Relaxed structures: AgBC4N4

The amount of Cl in AgBC4N4 was varied, by putting it in place of one C atom in cells of 70, 40 and 20 atoms. In each cell the atoms and the lattice relaxed.

Cl substituting for C in AgBC4N4 (P-43m), 3.57% Cl, spin-polarized, relaxed in HSE06:
70
Lattice="5.7697 -5.8618 -5.8634 -0.0202 11.5912 -5.7515 5.6953 0.0415 11.6082" pbc="T T T"
C 3.748 7.767 -7.713
N 4.411 1.254 -7.145
N 7.073 4.363 -7.148
N 4.38 6.995 -7.148
Ag 5.727 -0.142 -5.911
Ag 5.742 5.676 -5.856
Ag 5.699 -5.707 -5.753
N 4.371 -1.424 -4.584
N 7.001 1.167 -4.534
N 4.412 4.381 -4.527
N 6.991 7.058 -4.534
N 1.326 7.075 -4.44
C 7.637 1.854 -3.872
C 3.749 3.731 -3.855
C 3.752 -1.991 -3.803
C 1.933 1.892 -3.84
C 1.983 7.728 -3.764
C 3.804 9.558 -3.76
B 8.524 2.802 -2.964
B 2.834 2.826 -2.93
B 2.892 8.642 -2.842
B 2.921 -2.754 -2.722
C 7.596 3.715 -2.065
C 7.773 -1.928 -1.994
C 3.751 1.925 -2.004
C 9.455 1.921 -2.031
C 1.915 3.749 -2.029
C 3.81 7.736 -1.921
C 1.97 9.559 -1.936
C 2.129 -1.801 -1.769
N 1.255 4.418 -1.374
N 6.934 4.38 -1.406
N 7.107 -1.281 -1.323
N 4.413 1.268 -1.338
N 4.48 7.086 -1.255
N 1.469 -1.135 -1.108
Ag 5.745 -0.011 0.002
Ag 5.934 5.876 0.077
N 7.634 6.903 1.09
N 4.479 -1.372 1.323
N 10.116 -1.338 1.25
N 6.994 1.362 1.32
N 4.32 10.236 1.305
N 1.269 1.5 1.367
N 10.195 4.466 1.352
N 4.506 4.584 1.367
C 7.653 -3.863 1.89
C 9.455 -2.007 1.905
C 7.647 2.027 1.986
C 1.96 2.142 2.018
C 9.509 3.822 2.006
C 3.833 3.932 2.028
C 3.659 9.579 1.973
Cl 7.107 7.952 2.214
B 8.555 -2.943 2.814
B 8.566 2.928 2.91
B 2.903 3.023 2.935
C 9.495 -3.851 3.708
C 7.636 -2.049 3.747
C 9.457 1.986 3.82
C 3.797 2.065 3.826
C 7.66 3.856 3.821
N 10.183 -4.502 4.352
N 6.978 -1.397 4.422
N 4.435 1.36 4.466
N 7.004 4.525 4.481
N 4.365 7.15 4.504
Ag 5.693 -0.054 5.742
Ag 5.699 5.835 5.826
N 6.986 1.252 7.107

Cl substituting for C in AgBC4N4 (P-43m), 3.57% Cl, spin-polarized, relaxed in PBEsol:
70
Lattice="5.7012 -5.7543 -5.7601 -0.0367 11.3701 -5.6581 5.6138 0.0254 11.4054" pbc="T T T"
C 3.759 7.606 -7.549
N 4.383 1.219 -7.018
N 6.953 4.299 -6.978
N 4.377 6.803 -6.986
Ag 5.627 -0.134 -5.831
Ag 5.699 -5.635 -5.691
Ag 5.665 5.552 -5.738
N 4.345 -1.386 -4.579
N 6.854 1.102 -4.492
N 4.391 4.3 -4.468
N 6.871 6.859 -4.461
N 1.239 6.927 -4.416
C 7.495 1.794 -3.821
C 3.708 3.652 -3.794
C 3.757 -1.942 -3.748
C 1.911 7.577 -3.732
C 3.745 9.388 -3.718
B 8.387 2.737 -2.918
B 2.782 2.761 -2.873
B 2.828 8.476 -2.809
B 2.972 -2.685 -2.639
C 9.316 1.855 -1.99
C 1.865 3.694 -1.985
C 7.47 3.655 -2.015
C 7.667 -1.885 -1.933
C 3.691 1.862 -1.942
C 3.738 7.557 -1.899
C 1.918 9.388 -1.891
C 2.131 -1.766 -1.721
N 6.991 -1.229 -1.26
N 4.364 1.2 -1.272
N 6.808 4.329 -1.346
N 1.198 4.382 -1.336
N 4.409 6.89 -1.23
N 1.423 -1.113 -1.073
Ag 5.667 -0.021 -0.006
Ag 5.784 5.755 0.049
N 7.444 6.732 0.969
N 10.009 -1.302 1.201
N 4.261 10.051 1.233
N 4.45 -1.317 1.267
N 6.865 1.31 1.252
N 1.219 1.433 1.322
N 10.065 4.437 1.285
N 4.457 4.512 1.299
C 7.556 -3.831 1.873
C 9.346 -1.973 1.873
C 7.524 1.984 1.924
C 9.372 3.786 1.946
C 3.591 9.397 1.913
C 1.917 2.08 1.982
C 3.785 3.86 1.981
Cl 6.992 7.727 2.157
B 8.454 -2.905 2.789
B 8.438 2.886 2.846
B 2.862 2.958 2.895
C 9.399 -3.802 3.682
C 7.531 -2.013 3.714
C 9.334 1.946 3.747
C 3.756 2 3.78
C 7.527 3.802 3.76
N 10.102 -4.456 4.328
N 6.856 -1.354 4.386
N 4.403 1.283 4.419
N 6.854 4.467 4.426
N 4.303 6.967 4.445
Ag 5.607 -0.079 5.643
Ag 5.586 5.713 5.707
N 6.849 1.168 6.955
C 7.497 1.855 7.625

Cl substituting for C in AgBC4N4 (P-43m), 3.57% Cl, spin-polarized, relaxed in r2SCAN:
70
Lattice="5.7115 -5.8313 -5.8303 -0.0244 11.4987 -5.6911 5.6141 0.0505 11.5098" pbc="T T T"
C 3.745 7.706 -7.603
N 4.362 1.248 -7.079
N 7.007 4.296 -7.079
N 4.342 6.868 -7.087
Ag 5.642 -0.184 -5.923
Ag 5.67 5.562 -5.828
Ag 5.663 -5.626 -5.716
N 4.316 -1.422 -4.597
N 6.858 1.076 -4.502
N 4.364 4.281 -4.535
N 6.861 6.959 -4.537
N 1.313 6.982 -4.401
C 3.691 3.638 -3.858
C 7.473 1.786 -3.838
C 3.744 -1.947 -3.747
C 1.981 7.63 -3.723
C 3.81 9.451 -3.718
B 2.771 2.749 -2.925
B 8.348 2.759 -2.946
B 2.892 8.541 -2.801
B 2.954 -2.679 -2.627
C 7.735 -1.87 -1.963
C 3.687 1.861 -1.986
C 9.296 1.904 -2.006
C 1.852 3.688 -2.041
C 7.426 3.68 -2.05
C 3.805 7.639 -1.873
C 1.969 9.461 -1.901
C 2.169 -1.739 -1.671
N 1.192 4.377 -1.399
N 6.778 4.358 -1.382
N 7.078 -1.218 -1.279
N 4.355 1.208 -1.314
N 4.475 6.994 -1.196
N 1.516 -1.07 -0.996
Ag 5.689 -0.015 0.003
Ag 5.954 5.883 0.126
N 7.612 6.887 1.098
N 9.976 -1.312 1.197
N 4.181 10.148 1.249
N 4.496 -1.388 1.301
N 6.869 1.389 1.288
N 1.208 1.589 1.336
N 10.103 4.473 1.324
N 4.527 4.603 1.363
C 7.529 -3.864 1.826
C 9.318 -1.994 1.85
C 3.527 9.498 1.937
C 7.528 2.055 1.955
C 1.926 2.205 1.991
C 9.403 3.837 1.978
C 3.842 3.951 2.019
Cl 7.023 7.909 2.228
B 8.431 -2.948 2.752
B 2.899 3.047 2.915
B 8.449 2.953 2.879
C 9.385 -3.862 3.625
C 7.513 -2.076 3.705
C 9.33 2.003 3.791
C 3.776 2.055 3.784
C 7.543 3.885 3.783
N 10.086 -4.52 4.255
N 6.849 -1.439 4.395
N 4.405 1.323 4.411
N 6.876 4.556 4.438
N 4.281 7.123 4.505
Ag 5.583 -0.116 5.669
Ag 5.596 5.823 5.778
N 6.848 1.154 7.034
C 7.487 1.851 7.689

Cl substituting for C in AgBC4N4 (P-43m), 6.25% Cl, spin-polarized, relaxed in HSE06:
40
Lattice="-5.8146 -5.7997 -5.8867 5.8833 -5.834 5.8552 -5.8185 -5.7676 5.8596" pbc="T T T"
N -4.516 -4.549 -4.563
C -3.796 -7.825 -2.025
C -2.01 -3.88 -2.047
N -4.453 -7.183 -1.339
Ag -5.772 -5.903 0.003
N -4.415 -10.491 0.584
N -1.377 -12.92 1.279
N -7.135 -7.202 1.307
N -1.171 -7.002 1.4
N -4.528 -4.506 1.358
C -7.798 -13.568 1.977
C -2.024 -13.583 1.953
Cl -4.511 -9.83 2.026
C -9.653 -9.674 1.958
C -7.818 -7.846 1.965
C -1.637 -7.469 2.346
B -2.927 -14.497 2.88
B -8.743 -8.756 2.874
B 2.929 -2.923 2.925
B -2.242 -8.082 3.597
C -3.835 -13.577 3.797
C 2.007 -7.915 3.752
C -2.074 -3.788 3.812
C -1.617 -9.325 4.206
C -3.49 -7.477 4.212
N 1.285 -7.277 4.371
N -1.421 -4.49 4.439
N -4.485 -12.897 4.452
N -7.148 -10.282 4.482
N -1.136 -10.267 4.669
N -4.446 -7.023 4.672
Ag -0.314 -6.149 5.44
Ag -5.764 -11.558 5.797
Ag 5.772 -5.832 5.835
N -4.445 -10.231 7.151
N -1.337 -7.123 7.17
C -3.798 -9.589 7.846
C 1.986 -9.638 7.864
C -1.965 -9.612 9.683
N -1.299 -10.275 10.339

Cl substituting for C in AgBC4N4 (P-43m), 6.25% Cl, spin-polarized, relaxed in PBEsol:
40
Lattice="-5.6257 -5.6393 -5.7717 5.8139 -5.8115 5.7565 -5.6551 -5.6232 5.7869" pbc="T T T"
B -2.716 -8.537 -2.845
C -1.782 -9.448 -1.952
C -3.628 -7.615 -1.942
N -4.313 -6.942 -1.294
N -1.183 -4.452 -1.271
Ag -5.612 -5.748 -0.039
N -4.51 -10.487 0.218
N -10.006 -10.132 1.279
N -6.867 -6.992 1.254
N -1.022 -6.822 1.433
Cl -4.69 -9.996 1.755
C -1.851 -13.308 1.938
C -9.311 -9.495 1.95
C -7.518 -7.648 1.951
C 2.004 -3.811 2.004
C -1.387 -7.179 2.48
B -2.766 -14.204 2.862
B -8.419 -8.567 2.867
C 2.049 -7.871 3.682
C -2.061 -3.733 3.742
C -3.653 -13.292 3.798
C -7.511 -9.435 3.825
B -1.839 -7.63 3.871
C -1.37 -9.014 4.329
N 1.251 -7.262 4.257
C -3.226 -7.173 4.329
N -1.44 -4.517 4.324
N -6.751 -15.753 4.47
N -4.305 -12.614 4.474
N -0.997 -10.063 4.673
N -4.28 -6.816 4.672
Ag -0.382 -6.194 5.149
Ag -5.527 -11.328 5.737
Ag 5.701 -5.811 5.709
N 1.336 -10.191 7.044
N -1.248 -7.039 6.959
N 4.431 -7.025 7.005
N -4.291 -10.084 7.078
C 1.953 -9.482 7.719
C -1.861 -7.638 7.737

Cl substituting for C in AgBC4N4 (P-43m), 6.25% Cl, spin-polarized, relaxed in r2SCAN:
40
Lattice="-5.5942 -5.5616 -5.7328 5.8628 -5.8793 5.7828 -5.7039 -5.6125 5.8915" pbc="T T T"
N -4.402 -4.564 -4.378
C -3.73 -3.875 -3.747
C -7.644 -9.253 -1.878
C -3.499 -7.551 -1.885
C -1.882 -3.745 -1.938
N -1.192 -4.373 -1.264
N -4.206 -6.927 -1.225
Ag -5.666 -5.784 -0.027
N -4.171 -10.211 0.561
N -7 -7.049 1.265
N -6.734 -12.489 1.437
N -1.067 -6.837 1.448
Cl -4.349 -9.588 2.033
C -7.64 -7.649 2.009
C -7.371 -13.125 2.154
C -1.487 -7.27 2.437
B -2.735 -14.227 3.02
B -8.524 -8.514 2.998
B -8.271 -14.047 3.081
B -2.039 -7.857 3.724
C 2.093 -7.841 3.738
C -3.625 -13.292 3.936
C -7.351 -14.989 3.961
C -1.438 -9.137 4.276
C -3.338 -7.321 4.296
N 1.359 -7.182 4.328
N -1.371 -4.397 4.459
N -4.288 -12.61 4.584
N -0.983 -10.125 4.674
N -4.35 -6.93 4.705
Ag -0.218 -6.047 5.351
Ag 5.693 -5.999 5.672
Ag -5.567 -11.299 5.86
N 4.335 -7.17 7.005
N -4.239 -10.025 7.177
N 1.286 -10.338 7.269
C 3.722 -7.788 7.757
C 1.933 -9.627 7.901
C -3.585 -9.381 7.872
N -1.1 -10.136 10.318
